Relaxed structures: AgIn3Sn2S8

In AgIn3Sn2S8, one S atom in 16 (next to 1 Ag, 2 In and 1 Sn) was replaced by Br or Te. All runs used one cell of 28 atoms, in which the atoms and the lattice relaxed.

AgIn3Sn2S8 (R3m), relaxed in r2SCAN+rVV10:
{"group": "R3m", "cell": {"a": 7.953, "c": 17.966}, "sites": [["Ag", "3a", 0, 0, 0.9946], ["In", "9b", 0.0064, 0.5032, 0.8765], ["S", "3a", 0, 0, 0.134], ["S", "3a", 0, 0, 0.6256], ["S", "9b", 0.0467, 0.5234, 0.1257], ["S", "9b", 0.1783, 0.3565, 0.9559], ["Sn", "3a", 0, 0, 0.3696], ["Sn", "3a", 0, 0, 0.7733]]}

AgIn3Sn2S8 (R3m), relaxed in HSE03:
{"group": "R3m", "cell": {"a": 7.976, "c": 18.313}, "sites": [["Ag", "3a", 0, 0, 0.9983], ["In", "9b", 0.0076, 0.5038, 0.8766], ["S", "3a", 0, 0, 0.136], ["S", "3a", 0, 0, 0.6202], ["S", "9b", 0.0486, 0.5243, 0.1268], ["S", "9b", 0.1808, 0.3616, 0.9569], ["Sn", "3a", 0, 0, 0.3715], ["Sn", "3a", 0, 0, 0.7641]]}

AgIn3Sn2S8 (R3m), relaxed in HSE06:
{"group": "R3m", "cell": {"a": 7.973, "c": 18.28}, "sites": [["Ag", "3a", 0, 0, 0.9982], ["In", "9b", 0.0075, 0.5037, 0.8765], ["S", "3a", 0, 0, 0.136], ["S", "3a", 0, 0, 0.6204], ["S", "9b", 0.0491, 0.5246, 0.1268], ["S", "9b", 0.181, 0.3619, 0.9569], ["Sn", "3a", 0, 0, 0.3714], ["Sn", "3a", 0, 0, 0.7644]]}

Br substituting for S (next to 1 Ag, 2 In and 1 Sn) in AgIn3Sn2S8 (R3m), 1 in 16, relaxed in r2SCAN:
28
Lattice="-3.8104 6.7161 0.1942 3.9112 6.7744 0 0.2723 -4.6734 -13.2894" pbc="T T T"
Ag 4.151 2.12 -13.166
Sn 0.315 -0.182 -12.563
Sn 0.492 4.232 -11.507
S 0.328 1.785 -10.848
S -1.612 5.447 -10.757
S 2.529 5.597 -10.848
S 0.424 8.788 -10.427
In 0.465 -2.495 -9.288
In 2.394 0.845 -9.288
In -1.598 0.923 -8.951
S 0.465 -0.269 -8.004
Br 1.994 3.365 -7.975
S -1.734 3.064 -7.473
S 0.391 6.744 -7.473
Ag -0.223 4.645 -6.205
Sn 0.23 8.9 -5.66
Sn -0.076 0.044 -4.827
S -0.053 4.547 -3.723
S -1.829 7.953 -3.551
S 1.817 7.983 -3.601
S 0.021 11.156 -3.551
In 1.866 3.439 -2.36
In -1.898 3.446 -2.218
In -0.023 6.695 -2.218
S 0.023 2.428 -0.747
S -1.787 5.548 -0.653
S 1.821 5.54 -0.747
S 0.077 8.988 -0.698

Br substituting for S (next to 1 Ag, 2 In and 1 Sn) in AgIn3Sn2S8 (R3m), 1 in 16, relaxed in PBEsol:
28
Lattice="-3.7287 6.6624 0.2998 3.9055 6.7645 0 0.4294 -4.7576 -13.1175" pbc="T T T"
Ag 4.309 2.022 -12.984
Sn 0.533 -0.308 -12.371
Sn 0.746 4.079 -11.27
S 0.486 1.62 -10.636
S 2.746 5.534 -10.636
S -1.347 5.287 -10.453
S 0.646 8.647 -10.194
In 0.623 -2.59 -9.138
In 2.555 0.755 -9.138
In -1.377 0.795 -8.718
Br 2.065 3.318 -7.929
S 0.687 -0.397 -7.77
S -1.546 2.901 -7.201
S 0.62 6.653 -7.201
Ag -0.113 4.575 -6.115
Sn 0.278 8.859 -5.462
Sn -0.129 0.074 -4.875
S -0.058 4.543 -3.656
S -1.779 7.931 -3.511
S 1.85 7.951 -3.473
S 0.054 11.104 -3.511
In 1.861 3.435 -2.357
In -1.874 3.434 -2.146
In -0.006 6.671 -2.146
S 0.058 2.389 -0.717
S 1.866 5.52 -0.717
S 0.128 8.946 -0.653
S -1.76 5.526 -0.59

Br substituting for S (next to 1 Ag, 2 In and 1 Sn) in AgIn3Sn2S8 (R3m), 1 in 16, relaxed in r2SCAN+rVV10:
28
Lattice="-3.7331 6.6715 0.2789 3.9111 6.7743 0 0.3905 -4.7416 -13.2258" pbc="T T T"
Ag 4.263 2.055 -13.088
Sn 0.479 -0.277 -12.48
Sn 0.7 4.112 -11.391
S 0.447 1.663 -10.759
S 2.695 5.556 -10.759
S -1.385 5.316 -10.591
S 0.604 8.683 -10.293
In 0.586 -2.569 -9.231
In 2.518 0.777 -9.231
In -1.419 0.819 -8.821
Br 2.055 3.33 -7.992
S 0.648 -0.374 -7.893
S -1.573 2.932 -7.322
S 0.586 6.671 -7.322
Ag -0.109 4.579 -6.146
Sn 0.305 8.856 -5.549
Sn -0.118 0.068 -4.872
S -0.052 4.546 -3.673
S -1.789 7.931 -3.515
S 1.854 7.962 -3.506
S 0.059 11.132 -3.515
In 1.865 3.439 -2.364
In -1.876 3.437 -2.165
In -0.004 6.68 -2.165
S 0.053 2.412 -0.719
S 1.848 5.523 -0.719
S -1.755 5.529 -0.606
S 0.127 8.959 -0.648

Br substituting for S (next to 1 Ag, 2 In and 1 Sn) in AgIn3Sn2S8 (R3m), 1 in 16, relaxed in HSE03:
28
Lattice="-3.8319 6.7273 0.1588 3.9101 6.7724 0 0.2195 -4.6416 -13.2987" pbc="T T T"
Ag 4.102 2.147 -13.178
Sn 0.242 -0.14 -12.584
Sn 0.417 4.274 -11.541
S 0.276 1.831 -10.877
S 2.462 5.618 -10.877
S -1.698 5.495 -10.813
S 0.351 8.827 -10.455
In 0.419 -2.457 -9.304
In 2.338 0.866 -9.304
In -1.677 0.968 -8.988
S 0.381 -0.22 -8.048
Br 1.979 3.373 -7.966
S -1.81 3.113 -7.527
S 0.309 6.783 -7.527
Ag -0.247 4.658 -6.233
Sn 0.191 8.92 -5.693
Sn -0.056 0.032 -4.799
S -0.051 4.544 -3.729
S -1.831 7.961 -3.557
S 1.807 7.987 -3.628
S 0.01 11.15 -3.557
In 1.863 3.439 -2.353
In -1.9 3.445 -2.239
In -0.023 6.695 -2.239
S 0.014 2.446 -0.755
S 1.799 5.537 -0.755
S -1.785 5.545 -0.678
S 0.066 8.992 -0.717

Br substituting for S (next to 1 Ag, 2 In and 1 Sn) in AgIn3Sn2S8 (R3m), 1 in 16, relaxed in HSE06:
28
Lattice="-3.8235 6.719 0.165 3.907 6.7672 0 0.2279 -4.6431 -13.2971" pbc="T T T"
Ag 4.107 2.141 -13.174
Sn 0.253 -0.146 -12.582
Sn 0.433 4.261 -11.536
S 0.282 1.82 -10.877
S 2.472 5.613 -10.877
S -1.677 5.48 -10.805
S 0.366 8.812 -10.447
In 0.429 -2.461 -9.305
In 2.346 0.859 -9.305
In -1.662 0.959 -8.981
S 0.395 -0.228 -8.049
Br 1.983 3.367 -7.976
S -1.797 3.1 -7.52
S 0.324 6.773 -7.52
Ag -0.24 4.65 -6.227
Sn 0.199 8.908 -5.691
Sn -0.059 0.034 -4.796
S -0.052 4.541 -3.723
S 1.806 7.981 -3.62
S -1.828 7.953 -3.548
S 0.012 11.141 -3.548
In 1.861 3.437 -2.352
In -1.898 3.443 -2.233
In -0.023 6.69 -2.233
S 0.015 2.445 -0.751
S 1.797 5.531 -0.751
S -1.781 5.54 -0.674
S 0.068 8.983 -0.71

Te substituting for S (next to 1 Ag, 2 In and 1 Sn) in AgIn3Sn2S8 (R3m), 1 in 16, relaxed in r2SCAN:
28
Lattice="-3.924 6.9182 0.019 4.0293 6.9789 0 -0.0048 -4.6499 -12.3951" pbc="T T T"
Sn 0.049 -0.029 -11.728
Sn 0.134 4.575 -10.522
S 0.026 1.959 -10.143
S -2.133 5.884 -10.066
S 2.346 5.977 -10.143
S 0.117 9.238 -9.886
In 0.028 -2.366 -8.578
In 2.063 1.159 -8.578
In -1.982 1.144 -8.536
S 0.021 -0.012 -7.224
S -2.146 3.335 -6.988
S 0.068 7.17 -6.988
Te 1.92 3.544 -6.948
Ag -0.419 4.894 -6.039
Sn 0.113 9.24 -5.403
Sn 0.073 -0.042 -4.55
S 1.844 8.24 -3.783
S -1.596 8.234 -3.714
S 0.129 11.223 -3.714
S 0.048 4.625 -3.599
In -1.877 3.468 -2.231
In 2.034 3.478 -2.234
In 0.087 6.871 -2.231
S 0.075 2.472 -0.791
S -1.779 5.68 -0.801
S 1.926 5.678 -0.791
S 0.139 9.225 -0.758
Ag -3.899 6.903 -0.016

Te substituting for S (next to 1 Ag, 2 In and 1 Sn) in AgIn3Sn2S8 (R3m), 1 in 16, relaxed in PBEsol:
28
Lattice="-3.907 6.7982 0.0182 3.9339 6.8138 0 0.0195 -4.5538 -12.541" pbc="T T T"
Sn 0.047 -0.027 -11.882
Sn 0.092 4.489 -10.783
S 0.037 2 -10.252
S 2.221 5.782 -10.252
S -2.065 5.735 -10.213
S 0.097 9.029 -10.018
In 0.069 -2.357 -8.671
In 2.076 1.119 -8.671
In -1.955 1.129 -8.607
S 0.062 -0.036 -7.47
S -2.093 3.289 -7.06
S 0.039 6.982 -7.06
Te 1.855 3.471 -7.026
Ag -0.402 4.775 -6.063
Sn 0.048 9.057 -5.444
Sn 0.044 -0.025 -4.69
S 1.781 8.057 -3.75
S -1.694 8.043 -3.697
S 0.056 11.073 -3.697
S -0.003 4.544 -3.641
In 1.943 3.42 -2.267
In -1.881 3.418 -2.236
In 0.033 6.734 -2.236
S 0.041 2.382 -0.801
S -1.818 5.592 -0.785
S 1.892 5.588 -0.801
S 0.054 9.054 -0.794
Ag -3.881 6.783 0.018

Te substituting for S (next to 1 Ag, 2 In and 1 Sn) in AgIn3Sn2S8 (R3m), 1 in 16, relaxed in r2SCAN+rVV10:
28
Lattice="-3.8803 6.8953 0.0319 4.0313 6.9825 0 0.0003 -4.6551 -12.2736" pbc="T T T"
Sn 0.075 -0.043 -11.625
Sn 0.177 4.553 -10.341
S 0.036 1.944 -10.055
S 2.366 5.98 -10.055
S -2.077 5.854 -9.95
S 0.148 9.225 -9.789
In 0.022 -2.367 -8.494
In -1.955 1.129 -8.452
In 2.061 1.164 -8.494
S 0.034 -0.02 -7.122
S -2.107 3.316 -6.918
Te 1.906 3.554 -6.885
S 0.106 7.149 -6.918
Ag -0.43 4.903 -5.975
Sn 0.15 9.224 -5.355
Sn 0.095 -0.055 -4.457
S -1.548 8.221 -3.678
S 1.879 8.225 -3.743
S 0.169 11.195 -3.678
S 0.073 4.613 -3.563
In -1.85 3.448 -2.205
In 2.054 3.469 -2.205
In 0.121 6.861 -2.205
S 0.097 2.455 -0.782
S -1.759 5.67 -0.804
S 1.954 5.671 -0.782
S 0.181 9.206 -0.703
Ag -3.855 6.881 -0.027

Te substituting for S (next to 1 Ag, 2 In and 1 Sn) in AgIn3Sn2S8 (R3m), 1 in 16, relaxed in HSE03:
28
Lattice="-3.9542 6.9274 0.0141 4.0222 6.9666 0 0 -4.6444 -12.4216" pbc="T T T"
Sn 0.035 -0.02 -11.74
Sn 0.109 4.582 -10.602
S 0.027 1.945 -10.144
S -2.187 5.907 -10.09
S 2.351 5.971 -10.144
S 0.102 9.23 -9.886
In 0.044 -2.363 -8.597
In 2.068 1.143 -8.597
In -1.988 1.148 -8.545
S 0.016 -0.009 -7.234
S -2.177 3.335 -7
Te 1.946 3.521 -6.97
S 0.045 7.185 -7
Ag -0.383 4.865 -6.059
Sn 0.087 9.238 -5.415
Sn 0.051 -0.029 -4.571
S 1.802 8.249 -3.798
S -1.625 8.242 -3.738
S 0.094 11.22 -3.738
S 0.027 4.629 -3.597
In 2.014 3.482 -2.253
In -1.902 3.48 -2.244
In 0.057 6.874 -2.244
S 0.057 2.5 -0.791
S -1.784 5.674 -0.793
S 1.885 5.668 -0.791
S 0.103 9.229 -0.817
Ag -3.929 6.913 0.007

Te substituting for S (next to 1 Ag, 2 In and 1 Sn) in AgIn3Sn2S8 (R3m), 1 in 16, relaxed in HSE06:
28
Lattice="-3.9498 6.9245 0.0147 4.0218 6.966 0 -0.0003 -4.6439 -12.3993" pbc="T T T"
Sn 0.036 -0.021 -11.718
Sn 0.112 4.58 -10.578
S 0.027 1.94 -10.125
S -2.187 5.907 -10.071
S 2.356 5.973 -10.125
S 0.105 9.228 -9.867
In 0.043 -2.362 -8.582
In 2.067 1.144 -8.582
In -1.986 1.146 -8.529
S 0.016 -0.009 -7.215
S -2.176 3.332 -6.987
Te 1.948 3.519 -6.959
S 0.048 7.185 -6.987
Ag -0.381 4.864 -6.051
Sn 0.09 9.236 -5.406
Sn 0.052 -0.03 -4.557
S 1.802 8.248 -3.792
S -1.618 8.242 -3.733
S 0.097 11.213 -3.733
S 0.03 4.627 -3.59
In -1.9 3.478 -2.241
In 2.015 3.48 -2.25
In 0.06 6.872 -2.241
S 0.058 2.502 -0.789
S -1.78 5.672 -0.793
S 1.884 5.665 -0.789
S 0.106 9.227 -0.814
Ag -3.924 6.91 0.007
